Relaxed structures from a DFT study of Si on N's site in BN (F-43m)

They can include metastable forms and reference structures, such as a clean host or a free molecule. Learned potentials proposed many of the starting structures, and made any amorphous part.

A periodic cell (B64N63Si, charge -1), relaxed in r2SCAN:
128
Lattice="-7.2194 0 7.2194 0 7.2194 7.2194 -7.2194 7.2194 0" pbc="T T T"
B -3.607 1.804 1.806
B -5.412 3.61 1.806
B -0.123 1.927 1.93
B -5.29 7.094 1.931
N -2.714 2.708 2.708
N -4.508 4.503 2.709
N -6.313 6.263 2.758
N -8.174 8.124 2.759
B -5.413 1.805 3.611
B -7.22 3.609 3.611
B -3.61 3.607 3.608
B -9.024 5.412 3.611
B -5.42 5.396 3.628
B -10.828 7.216 3.611
B -7.221 7.215 3.614
B -9.041 9.016 3.628
B -5.411 9.025 3.614
N -4.508 2.709 4.502
N -6.317 4.51 4.51
N -2.706 4.511 4.51
N -8.124 6.312 4.516
N -4.508 6.313 4.518
N -9.926 8.119 4.51
N -6.316 8.12 4.512
N -8.124 9.928 4.518
B -9.024 3.609 5.415
B -5.42 3.626 5.397
B -10.828 5.413 5.415
B -7.22 5.412 5.414
B -3.61 5.414 5.416
B -9.024 7.216 5.414
B -5.413 7.217 5.413
B -10.81 9.016 5.396
B -7.22 9.024 5.413
B -9.022 10.826 5.416
N -6.312 2.759 6.262
N -8.124 4.516 6.313
N -4.508 4.519 6.312
N -9.921 6.313 6.313
N -6.317 6.316 6.316
N -2.714 6.312 6.312
N -11.678 8.124 6.262
N -8.12 8.119 6.316
N -4.512 8.121 6.316
N -9.918 9.928 6.312
N -6.315 9.925 6.316
N -8.124 11.722 6.312
B -5.288 1.929 7.096
B -0.125 7.092 7.096
B -10.827 3.609 7.218
B -7.221 3.611 7.217
B -9.024 5.412 7.218
B -5.413 5.411 7.218
B -10.825 7.215 7.217
B -7.219 7.217 7.219
B -3.607 7.217 7.218
B -9.025 9.024 7.218
B -5.413 9.024 7.219
B -1.807 9.025 7.217
B -10.809 10.846 7.226
B -7.22 10.829 7.218
B -9.042 12.613 7.227
B -5.411 12.629 7.217
N -8.173 2.758 8.124
N -9.926 4.511 8.12
N -6.316 4.512 8.12
N -11.679 6.263 8.124
N -8.12 6.316 8.119
N -4.512 6.316 8.121
Si -13.536 8.12 8.119
N -9.924 8.121 8.12
N -6.316 8.12 8.12
N -2.708 8.12 8.12
N -8.12 9.925 8.121
N -4.512 9.925 8.119
N -11.677 9.979 8.116
N -9.926 11.73 8.121
N -6.316 11.729 8.12
N -8.175 13.481 8.116
B -9.04 3.625 9.018
B -10.811 5.396 9.018
B -7.22 5.412 9.025
B -9.025 7.217 9.025
B -5.413 7.217 9.025
B -10.824 9.025 9.027
B -7.219 9.023 9.025
B -12.63 10.831 9.027
B -9.024 10.828 9.027
B -10.828 12.632 9.027
B -7.221 12.629 9.027
B -9.027 14.434 9.027
N -8.123 4.519 9.928
N -9.918 6.313 9.928
N -6.315 6.316 9.925
N -8.12 8.121 9.925
N -4.512 8.119 9.924
N -9.92 9.928 9.928
N -6.317 9.925 9.925
N -11.727 11.735 9.928
N -8.124 11.725 9.929
N -9.931 13.532 9.928
N -11.677 8.117 9.978
N -13.539 9.978 9.978
B -9.022 5.414 10.828
B -10.81 7.225 10.847
B -7.22 7.217 10.831
B -9.024 9.025 10.83
B -14.431 10.845 10.847
B -10.827 10.828 10.831
B -12.631 12.632 10.83
N -8.124 6.312 11.722
N -9.926 8.121 11.73
N -6.316 8.12 11.729
N -11.728 9.928 11.736
N -8.124 9.928 11.725
N -13.535 11.73 11.729
N -9.926 11.73 11.73
N -11.728 13.532 11.725
B -9.042 7.225 12.616
B -10.827 9.025 12.634
B -7.221 9.025 12.631
B -12.631 10.829 12.634
B -14.431 12.614 12.616
B -12.63 14.435 12.631
N -8.174 8.117 13.481
N -9.931 9.928 13.532
N -11.728 11.725 13.532
N -13.539 13.482 13.482

A periodic cell (B64N63Si, charge +1, atomic moments summing to 1.5 μB), relaxed in r2SCAN:
128
Lattice="-7.2194 0 7.2194 0 7.2194 7.2194 -7.2194 7.2194 0" pbc="T T T"
B -3.615 1.807 1.808
B -5.41 3.601 1.808
B -1.835 3.64 1.808
B -3.578 5.381 1.808
B -0.164 1.975 1.916
B -5.249 7.046 1.916
N -2.716 2.711 2.712
N -4.506 4.5 2.712
N -6.308 6.27 2.742
N -8.162 8.128 2.739
B -1.826 1.811 3.631
B -3.608 3.608 3.611
B -0.006 3.632 3.632
B -9.023 5.413 3.61
B -5.407 5.389 3.632
B -1.804 5.413 3.611
B -7.218 7.218 3.621
B -3.587 7.21 3.631
B -5.415 9.023 3.622
N -4.509 2.708 4.509
N -6.316 4.508 4.513
N -2.706 4.511 4.514
N -8.121 6.316 4.51
N -4.507 6.311 4.518
N -9.928 8.12 4.513
N -6.316 8.12 4.509
N -8.125 9.93 4.518
B -3.584 1.81 5.391
B -5.408 3.635 5.391
B -7.219 5.417 5.415
B -3.609 5.414 5.414
B -0.005 5.386 5.391
B -9.02 7.217 5.416
B -5.413 7.217 5.417
B -1.829 7.211 5.391
B -7.219 9.024 5.417
B -3.613 9.023 5.416
B -9.023 10.827 5.414
B -5.413 10.823 5.415
N -6.318 2.737 6.287
N -8.123 4.517 6.311
N -4.509 4.516 6.315
N -9.92 6.314 6.311
N -6.316 6.317 6.315
N -2.71 6.313 6.315
N -11.703 8.118 6.29
N -8.12 8.12 6.315
N -4.512 8.12 6.315
N -9.922 9.927 6.315
N -6.316 9.924 6.315
N -8.123 11.725 6.314
B -5.251 1.972 7.048
B -0.162 7.049 7.048
B -7.232 3.634 7.223
B -3.585 3.633 7.21
B -9.022 5.415 7.22
B -5.415 5.42 7.22
B -1.828 5.388 7.21
B -10.804 7.204 7.224
B -7.218 7.219 7.22
B -3.614 7.22 7.22
B -9.017 9.021 7.22
B -5.414 9.022 7.22
B -1.828 9.037 7.223
B -7.217 10.821 7.22
B -3.61 10.826 7.22
B -5.4 12.606 7.223
N -8.184 2.771 8.122
N -9.926 4.511 8.12
N -6.319 4.516 8.121
N -11.667 6.25 8.122
N -8.12 6.316 8.12
N -4.512 6.317 8.12
N -9.922 8.117 8.121
N -6.316 8.12 8.12
N -2.71 8.123 8.121
N -8.12 9.924 8.121
N -4.512 9.924 8.12
N -11.706 9.952 8.124
N -9.926 11.73 8.124
N -6.313 11.725 8.121
N -8.146 13.508 8.124
Si -13.535 8.12 8.156
B -5.421 3.631 9.033
B -7.222 5.42 9.028
B -3.613 5.418 9.027
B -9.017 7.214 9.028
B -5.415 7.22 9.024
B -1.825 7.225 9.032
B -10.807 9.016 9.032
B -7.217 9.021 9.024
B -9.019 10.823 9.027
B -7.212 12.61 9.033
N -8.126 4.521 9.931
N -9.916 6.31 9.931
N -6.316 6.318 9.926
N -8.12 8.12 9.926
N -4.512 8.121 9.926
N -9.922 9.925 9.926
N -6.316 9.923 9.926
N -11.73 11.735 9.926
N -8.121 11.725 9.926
N -9.93 13.535 9.926
N -11.69 8.112 9.959
N -13.544 9.97 9.961
B -5.414 5.416 10.828
B -7.22 7.217 10.825
B -3.612 7.219 10.828
B -9.02 9.022 10.828
B -5.412 9.024 10.825
B -10.828 10.828 10.829
B -7.218 10.824 10.828
N -8.123 6.314 11.729
N -9.923 8.12 11.732
N -6.316 8.12 11.729
N -11.731 9.925 11.729
N -8.121 9.925 11.728
N -13.535 11.732 11.732
N -9.926 11.73 11.728
N -11.73 13.535 11.728
B -5.412 7.216 12.614
B -7.22 9.025 12.614
B -9.025 10.83 12.632
B -10.826 12.63 12.632
N -8.148 8.123 13.509
N -9.931 9.927 13.53
N -11.729 11.723 13.53
N -13.533 13.504 13.507

A periodic cell (B64N63Si, charge +3), relaxed in r2SCAN:
128
Lattice="-7.2194 0 7.2194 0 7.2194 7.2194 -7.2194 7.2194 0" pbc="T T T"
B -1.845 3.651 1.814
B -3.567 5.37 1.814
B -0.19 2.009 1.907
B -5.223 7.016 1.908
N -2.715 2.712 2.713
N -4.504 4.5 2.713
N -6.305 6.279 2.731
N -8.146 8.13 2.723
B -1.83 1.827 3.634
B -3.607 3.61 3.608
B -0.019 3.639 3.635
B -9.023 5.413 3.61
B -5.395 5.382 3.635
B -1.807 5.411 3.608
B -7.214 7.218 3.633
B -3.582 7.195 3.635
B -5.416 9.021 3.632
N -4.509 2.708 4.514
N -6.316 4.505 4.516
N -2.707 4.51 4.514
N -8.119 6.318 4.508
N -4.506 6.309 4.516
N -9.93 8.121 4.516
N -6.316 8.12 4.509
N -8.126 9.931 4.516
B -3.569 1.833 5.377
B -9.026 3.612 5.413
B -5.389 3.649 5.377
B -1.804 3.608 5.407
B -7.219 5.421 5.418
B -3.61 5.414 5.407
B -0.026 5.371 5.376
B -9.016 7.217 5.42
B -5.413 7.218 5.422
B -1.845 7.188 5.376
B -7.218 9.022 5.422
B -3.616 9.023 5.419
B -5.413 10.82 5.418
N -6.322 2.713 6.317
N -8.121 4.518 6.311
N -4.508 4.514 6.314
N -9.922 6.317 6.311
N -6.315 6.317 6.315
N -2.709 6.312 6.315
N -11.736 8.113 6.325
N -8.12 8.121 6.315
N -4.512 8.12 6.315
N -9.924 9.928 6.314
N -6.317 9.924 6.314
N -8.124 11.726 6.314
B -5.2 2.028 6.99
B -0.219 6.993 6.984
B -3.572 3.646 7.185
B -7.239 3.652 7.23
B -9.02 5.417 7.22
B -5.418 5.429 7.223
B -1.841 5.374 7.183
B -10.79 7.196 7.233
B -7.216 7.22 7.222
B -3.623 7.223 7.223
B -9.01 9.017 7.223
B -5.416 9.021 7.222
B -1.843 9.044 7.233
B -7.213 10.812 7.223
B -3.612 10.823 7.22
B -5.392 12.59 7.231
N -8.189 2.778 8.122
N -9.925 4.51 8.119
N -6.319 4.519 8.121
N -11.661 6.243 8.123
N -8.121 6.317 8.121
N -4.511 6.317 8.121
N -9.921 8.116 8.122
N -6.316 8.121 8.121
N -2.712 8.124 8.122
N -11.74 9.918 8.131
N -8.121 9.923 8.12
N -4.511 9.924 8.121
N -9.925 11.731 8.126
N -6.312 11.722 8.122
N -8.109 13.544 8.132
Si -13.538 8.115 8.214
B -5.431 3.644 9.036
B -7.223 5.427 9.028
B -3.618 5.423 9.03
B -9.011 7.213 9.029
B -5.418 7.223 9.023
B -1.836 7.236 9.035
B -10.797 9.005 9.035
B -7.215 9.018 9.023
B -3.621 9.028 9.029
B -9.015 10.817 9.029
B -5.408 10.813 9.029
B -7.2 12.595 9.038
N -8.128 4.522 9.932
N -9.917 6.309 9.932
N -6.317 6.318 9.927
N -11.702 8.11 9.946
N -8.119 8.119 9.927
N -4.512 8.121 9.927
N -9.925 9.922 9.923
N -6.315 9.922 9.928
N -13.546 9.96 9.948
N -11.733 11.733 9.924
N -8.119 11.727 9.923
N -9.927 13.539 9.923
B -5.415 5.42 10.827
B -7.218 7.219 10.817
B -3.616 7.22 10.827
B -9.017 9.021 10.826
B -5.413 9.022 10.818
B -10.828 10.828 10.83
B -7.217 10.82 10.827
N -8.123 6.314 11.732
N -9.92 8.12 11.736
N -6.316 8.12 11.73
N -11.733 9.923 11.726
N -8.118 9.922 11.732
N -13.536 11.735 11.736
N -9.925 11.73 11.726
N -11.734 13.538 11.733
B -5.416 7.219 12.603
B -7.215 9.023 12.602
B -10.825 12.63 12.632
N -8.118 8.129 13.541
N -9.93 9.923 13.53
N -11.731 11.724 13.53
N -13.529 13.53 13.536

A periodic cell (B64N63Si, charge +3, atomic moments summing to 1.5 μB), relaxed in r2SCAN:
128
Lattice="-7.2194 0 7.2194 0 7.2194 7.2194 -7.2194 7.2194 0" pbc="T T T"
B -1.837 3.642 1.819
B -3.575 5.379 1.819
B -0.187 1.996 1.988
B -5.225 7.027 1.987
N -2.713 2.712 2.712
N -4.505 4.503 2.712
N -6.311 6.287 2.739
N -8.147 8.124 2.738
B -1.836 1.826 3.642
B -3.609 3.609 3.61
B -0.02 3.643 3.643
B -9.024 5.413 3.611
B -5.393 5.379 3.642
B -1.804 5.413 3.61
B -7.219 7.216 3.648
B -3.576 7.196 3.643
B -5.413 9.024 3.647
N -4.51 2.707 4.509
N -6.316 4.509 4.512
N -2.707 4.51 4.512
N -8.121 6.315 4.516
N -4.507 6.31 4.519
N -9.927 8.119 4.511
N -6.316 8.121 4.517
N -8.126 9.93 4.519
B -3.572 1.824 5.374
B -5.394 3.645 5.375
B -1.805 3.609 5.408
B -7.219 5.417 5.423
B -3.608 5.412 5.408
B -0.019 5.376 5.375
B -9.02 7.217 5.423
B -5.413 7.218 5.428
B -1.841 7.196 5.375
B -7.22 9.023 5.428
B -3.612 9.024 5.422
B -5.413 10.824 5.422
N -6.32 2.723 6.293
N -8.123 4.511 6.315
N -4.508 4.513 6.313
N -9.925 6.314 6.316
N -6.316 6.315 6.317
N -2.709 6.312 6.314
N -11.716 8.116 6.294
N -8.121 8.12 6.318
N -4.511 8.121 6.317
N -9.925 9.928 6.314
N -6.316 9.925 6.317
N -8.124 11.727 6.314
B -5.231 1.988 6.988
B -0.179 7.036 6.988
B -7.225 3.644 7.223
B -3.579 3.639 7.182
B -9.02 5.416 7.222
B -5.416 5.425 7.221
B -1.833 5.383 7.181
B -10.795 7.211 7.224
B -7.217 7.219 7.224
B -3.62 7.221 7.221
B -9.012 9.02 7.221
B -5.415 9.022 7.224
B -1.837 9.029 7.223
B -7.215 10.815 7.222
B -3.612 10.824 7.221
B -5.407 12.598 7.222
N -8.151 2.738 8.122
N -9.926 4.51 8.123
N -6.318 4.514 8.122
N -11.7 6.284 8.123
N -8.122 6.315 8.122
N -4.511 6.316 8.118
N -9.924 8.118 8.122
N -6.316 8.12 8.12
N -2.709 8.122 8.122
N -11.747 9.909 8.129
N -8.121 9.924 8.118
N -4.51 9.926 8.122
N -9.926 11.73 8.123
N -6.314 11.727 8.121
N -8.104 13.549 8.129
Si -13.537 8.118 8.172
B -5.426 3.641 9.033
B -7.221 5.425 9.026
B -3.617 5.421 9.025
B -9.012 7.215 9.026
B -5.417 7.221 9.021
B -1.834 7.23 9.031
B -10.798 9.01 9.032
B -7.215 9.02 9.021
B -3.62 9.026 9.026
B -9.016 10.819 9.025
B -5.411 10.816 9.026
B -7.206 12.6 9.033
N -8.127 4.518 9.931
N -9.919 6.309 9.931
N -6.316 6.316 9.923
N -8.121 8.12 9.924
N -4.511 8.12 9.923
N -9.926 9.924 9.921
N -6.316 9.925 9.924
N -11.731 11.73 9.922
N -8.12 11.73 9.922
N -9.925 13.537 9.921
N -11.703 8.116 9.958
N -13.541 9.955 9.959
B -5.414 5.418 10.823
B -7.219 7.218 10.812
B -3.614 7.218 10.823
B -9.019 9.023 10.823
B -5.413 9.022 10.812
B -10.828 10.828 10.831
B -7.218 10.823 10.823
N -8.122 6.314 11.727
N -9.924 8.121 11.731
N -6.316 8.12 11.72
N -11.731 9.925 11.735
N -8.12 9.924 11.725
N -13.535 11.732 11.732
N -9.926 11.73 11.727
N -11.732 13.536 11.725
B -5.414 7.216 12.593
B -7.219 9.024 12.593
B -9.025 10.829 12.63
B -10.827 12.631 12.63
N -8.138 8.125 13.511
N -9.926 9.926 13.536
N -11.729 11.729 13.535
N -13.533 13.516 13.51

A periodic cell (B64N63Si, atomic moments summing to 0.8 μB), relaxed in r2SCAN:
128
Lattice="-7.2194 0 7.2194 0 7.2194 7.2194 -7.2194 7.2194 0" pbc="T T T"
B -1.814 1.814 0.002
B -3.608 3.609 0.001
B -5.403 5.401 0.002
B -1.811 0.009 1.813
B -3.609 1.807 1.808
B -5.409 3.607 1.808
B -1.826 3.631 1.804
B -7.208 5.405 1.814
B -3.587 5.391 1.804
B -0.133 1.945 1.94
B -5.278 7.077 1.94
N -2.715 2.71 2.712
N -4.507 4.502 2.712
N -6.308 6.261 2.764
N -8.173 8.128 2.762
B -3.609 3.608 3.609
B -9.023 5.413 3.61
B -5.414 5.391 3.634
B -1.804 5.413 3.609
B -7.221 7.215 3.624
B -3.588 7.218 3.634
B -9.044 9.023 3.634
B -5.412 9.025 3.624
B -7.218 10.849 3.634
N -4.509 2.708 4.504
N -6.317 4.508 4.513
N -2.706 4.511 4.514
N -8.124 6.313 4.517
N -4.506 6.31 4.524
N -9.928 8.119 4.513
N -6.316 8.12 4.516
N -8.126 9.93 4.524
B -5.417 3.63 5.39
B -7.221 5.413 5.417
B -3.608 5.413 5.417
B -9.023 7.216 5.417
B -5.412 7.216 5.418
B -10.807 9.02 5.39
B -7.22 9.024 5.418
B -3.609 9.024 5.417
B -9.024 10.828 5.417
B -5.412 10.827 5.417
N -6.319 2.747 6.264
N -8.124 4.515 6.313
N -4.51 4.513 6.315
N -9.923 6.312 6.313
N -6.317 6.315 6.318
N -2.708 6.315 6.315
N -11.692 8.117 6.265
N -8.122 8.12 6.318
N -4.51 8.121 6.318
N -9.923 9.926 6.315
N -6.315 9.926 6.318
N -8.122 11.727 6.315
B -5.295 1.927 7.033
B -0.117 7.095 7.032
B -7.229 3.62 7.221
B -3.597 3.621 7.214
B -9.024 5.413 7.22
B -5.415 5.414 7.22
B -1.816 5.4 7.214
B -10.818 7.207 7.222
B -7.219 7.217 7.221
B -3.609 7.219 7.22
B -9.023 9.021 7.22
B -5.413 9.023 7.221
B -7.218 10.827 7.22
N -8.176 2.762 8.127
N -9.926 4.511 8.121
N -6.319 4.511 8.121
N -11.676 6.259 8.127
N -8.121 6.315 8.12
N -4.511 6.316 8.12
N -9.926 8.117 8.121
N -6.316 8.12 8.12
N -2.706 8.123 8.121
N -11.717 9.94 8.12
N -8.121 9.925 8.12
N -4.511 9.925 8.12
N -9.926 11.73 8.121
N -6.313 11.729 8.121
N -8.134 13.52 8.12
Si -13.536 8.12 8.16
B -5.424 3.617 9.034
B -7.223 5.414 9.027
B -3.61 5.415 9.025
B -9.023 7.214 9.027
B -5.414 7.218 9.023
B -10.822 9.012 9.033
B -7.219 9.022 9.023
B -9.022 10.826 9.025
N -8.125 4.52 9.931
N -9.918 6.311 9.931
N -6.316 6.316 9.923
N -8.121 8.12 9.923
N -4.511 8.12 9.923
N -9.925 9.927 9.923
N -6.316 9.925 9.923
N -11.729 11.732 9.924
N -8.123 11.728 9.923
N -9.927 13.533 9.923
N -11.678 8.112 9.982
N -13.543 9.98 9.983
B -5.413 5.412 10.826
B -7.22 7.216 10.824
B -3.608 7.217 10.826
B -9.024 9.023 10.826
B -5.412 9.024 10.824
B -10.829 10.827 10.829
B -7.219 10.828 10.826
N -8.123 6.313 11.723
N -9.923 8.121 11.732
N -6.316 8.12 11.722
N -11.727 9.928 11.737
N -8.125 9.929 11.72
N -13.534 11.733 11.732
N -9.926 11.73 11.727
N -11.726 13.531 11.719
B -9.045 7.221 12.609
B -5.408 7.212 12.61
B -7.224 9.028 12.61
B -9.025 10.829 12.632
B -14.434 12.61 12.609
B -10.826 12.631 12.632
N -8.16 8.123 13.484
N -9.929 9.928 13.532
N -11.727 11.726 13.532
N -13.532 13.493 13.482

A periodic cell (B64N63Si, charge +2, atomic moments summing to 0.8 μB), relaxed in r2SCAN:
128
Lattice="-7.2194 0 7.2194 0 7.2194 7.2194 -7.2194 7.2194 0" pbc="T T T"
B -3.616 1.809 1.808
B -1.839 3.645 1.81
B -3.574 5.377 1.811
B -0.151 2 1.912
B -5.228 7.052 1.913
N -2.715 2.712 2.714
N -4.506 4.501 2.714
N -6.307 6.282 2.735
N -8.151 8.131 2.734
B -1.826 1.82 3.632
B -3.607 3.611 3.608
B -0.009 3.639 3.638
B -9.023 5.415 3.61
B -5.4 5.389 3.633
B -1.805 5.414 3.61
B -7.217 7.22 3.63
B -3.583 7.208 3.636
B -5.416 9.026 3.629
N -4.512 2.707 4.514
N -6.317 4.504 4.518
N -2.709 4.511 4.515
N -8.12 6.317 4.511
N -4.507 6.31 4.518
N -9.934 8.12 4.519
N -6.316 8.122 4.511
N -8.128 9.931 4.518
B -3.575 1.826 5.381
B -5.396 3.644 5.382
B -1.802 3.611 5.41
B -7.219 5.42 5.42
B -3.607 5.417 5.41
B -0.009 5.38 5.381
B -9.019 7.218 5.42
B -5.413 7.219 5.42
B -1.835 7.207 5.384
B -7.22 9.024 5.421
B -3.614 9.024 5.417
B -5.413 10.822 5.416
N -6.325 2.706 6.319
N -8.122 4.517 6.311
N -4.51 4.512 6.316
N -9.923 6.318 6.313
N -6.315 6.317 6.317
N -2.71 6.312 6.315
N -11.738 8.112 6.323
N -8.122 8.122 6.317
N -4.512 8.12 6.316
N -9.927 9.927 6.317
N -6.318 9.925 6.316
N -8.125 11.725 6.314
B -5.206 2.017 6.999
B -0.153 7.051 7.005
B -7.241 3.644 7.234
B -3.576 3.644 7.192
B -9.023 5.416 7.222
B -5.419 5.425 7.224
B -1.825 5.391 7.196
B -10.799 7.197 7.235
B -7.218 7.22 7.223
B -3.617 7.221 7.22
B -9.014 9.019 7.224
B -5.415 9.022 7.221
B -1.833 9.039 7.225
B -7.217 10.819 7.22
B -3.611 10.825 7.219
B -5.399 12.6 7.221
N -8.186 2.776 8.125
N -9.927 4.511 8.12
N -6.32 4.517 8.123
N -11.667 6.249 8.125
N -8.122 6.317 8.121
N -4.513 6.317 8.12
N -9.923 8.117 8.123
N -6.316 8.121 8.121
N -2.71 8.124 8.121
N -11.745 9.915 8.134
N -8.121 9.924 8.121
N -4.512 9.925 8.121
N -9.928 11.729 8.125
N -6.313 11.726 8.12
N -8.124 13.529 8.125
Si -13.581 8.08 8.202
B -5.434 3.639 9.043
B -7.226 5.423 9.03
B -3.616 5.421 9.028
B -9.016 7.212 9.03
B -5.417 7.221 9.024
B -1.826 7.232 9.031
B -10.803 9.004 9.04
B -7.217 9.02 9.024
B -9.018 10.82 9.028
B -5.41 10.819 9.027
B -7.206 12.606 9.033
N -8.129 4.522 9.933
N -9.919 6.309 9.933
N -6.318 6.317 9.925
N -8.121 8.12 9.926
N -4.513 8.122 9.925
N -9.925 9.924 9.923
N -6.315 9.923 9.926
N -11.731 11.734 9.924
N -8.12 11.728 9.925
N -9.927 13.539 9.922
N -11.69 8.109 9.961
N -13.549 9.977 9.968
B -5.416 5.418 10.827
B -7.222 7.215 10.82
B -3.615 7.219 10.826
B -9.021 9.021 10.826
B -5.416 9.021 10.82
B -10.829 10.828 10.83
B -7.218 10.822 10.826
N -8.125 6.313 11.727
N -9.923 8.121 11.733
N -6.318 8.119 11.727
N -11.731 9.925 11.73
N -8.12 9.925 11.729
N -13.536 11.733 11.733
N -9.925 11.731 11.726
N -11.73 13.537 11.729
B -5.423 7.208 12.604
B -7.227 9.017 12.605
B -9.027 10.83 12.633
B -10.826 12.63 12.632
N -8.149 8.122 13.503
N -9.931 9.926 13.531
N -11.729 11.724 13.53
N -13.535 13.497 13.497

A periodic cell (B64N63Si, charge +2, atomic moments summing to 2.3 μB), relaxed in r2SCAN:
128
Lattice="-7.2194 0 7.2194 0 7.2194 7.2194 -7.2194 7.2194 0" pbc="T T T"
B -1.833 3.638 1.816
B -3.579 5.383 1.816
B -0.179 1.983 1.984
B -5.234 7.038 1.984
N -2.712 2.71 2.709
N -4.507 4.505 2.709
N -6.316 6.287 2.734
N -8.149 8.12 2.734
B -1.833 1.819 3.639
B -3.608 3.609 3.61
B -0.013 3.638 3.639
B -5.399 5.383 3.639
B -1.805 5.412 3.61
B -7.219 7.217 3.639
B -3.579 7.203 3.639
B -5.413 9.024 3.639
N -4.507 2.71 4.505
N -6.316 4.511 4.51
N -2.706 4.511 4.51
N -8.121 6.315 4.513
N -4.507 6.311 4.516
N -9.925 8.12 4.51
N -6.316 8.12 4.515
N -8.125 9.929 4.516
B -3.581 1.816 5.385
B -9.024 3.61 5.414
B -5.402 3.636 5.385
B -1.805 3.61 5.414
B -10.827 5.412 5.414
B -7.218 5.417 5.419
B -3.607 5.412 5.414
B -0.011 5.385 5.385
B -9.019 7.218 5.419
B -5.412 7.217 5.424
B -1.832 7.205 5.385
B -7.22 9.024 5.424
B -3.613 9.023 5.419
B -5.414 10.823 5.419
N -6.316 2.735 6.287
N -8.121 4.514 6.316
N -4.508 4.516 6.311
N -9.923 6.315 6.316
N -6.316 6.316 6.316
N -2.711 6.312 6.311
N -11.701 8.12 6.287
N -8.12 8.121 6.316
N -4.511 8.12 6.316
N -9.921 9.928 6.311
N -6.316 9.925 6.316
N -8.124 11.725 6.311
B -5.24 1.977 7.045
B -0.173 7.044 7.045
B -7.22 3.637 7.219
B -3.58 3.637 7.203
B -9.02 5.417 7.221
B -5.412 5.422 7.218
B -1.833 5.384 7.203
B -10.8 7.216 7.219
B -7.216 7.22 7.221
B -3.617 7.217 7.219
B -9.014 9.024 7.218
B -5.415 9.021 7.222
B -1.833 9.025 7.219
B -7.22 10.819 7.219
B -3.612 10.824 7.221
B -5.412 12.603 7.219
N -8.148 2.733 8.122
N -9.926 4.511 8.122
N -6.316 4.515 8.12
N -11.703 6.288 8.122
N -8.12 6.316 8.12
N -4.512 6.316 8.12
Si -13.535 8.12 8.123
N -9.921 8.12 8.12
N -6.316 8.12 8.12
N -2.71 8.12 8.12
N -8.12 9.924 8.12
N -4.512 9.924 8.121
N -11.701 9.955 8.121
N -9.926 11.73 8.122
N -6.316 11.726 8.12
N -8.151 13.505 8.121
B -5.412 3.638 9.025
B -7.22 5.422 9.026
B -3.613 5.418 9.025
B -9.014 7.217 9.026
B -5.416 7.22 9.023
B -1.834 7.216 9.025
B -10.799 9.024 9.025
B -7.216 9.02 9.023
B -3.618 9.024 9.026
B -9.019 10.823 9.025
B -5.412 10.818 9.026
B -7.22 12.602 9.025
N -8.125 4.516 9.929
N -9.921 6.311 9.929
N -6.317 6.317 9.924
N -8.12 8.119 9.924
N -4.512 8.121 9.924
N -9.923 9.925 9.926
N -6.315 9.924 9.924
N -11.731 11.733 9.926
N -8.12 11.726 9.926
N -9.929 13.535 9.926
N -11.702 8.121 9.953
N -13.536 9.954 9.953
B -5.415 5.418 10.825
B -7.22 7.217 10.821
B -3.613 7.218 10.825
B -9.019 9.022 10.825
B -5.412 9.024 10.821
B -10.827 10.829 10.83
B -7.218 10.823 10.825
B -9.025 12.631 10.831
N -8.125 6.311 11.725
N -9.926 8.121 11.729
N -6.316 8.12 11.725
N -11.73 9.925 11.732
N -8.121 9.925 11.727
N -13.535 11.73 11.729
N -9.926 11.73 11.73
N -11.73 13.535 11.727
B -5.413 7.216 12.605
B -7.22 9.024 12.605
N -8.15 8.121 13.506
N -9.929 9.926 13.534
N -11.73 11.727 13.535
N -13.535 13.505 13.506
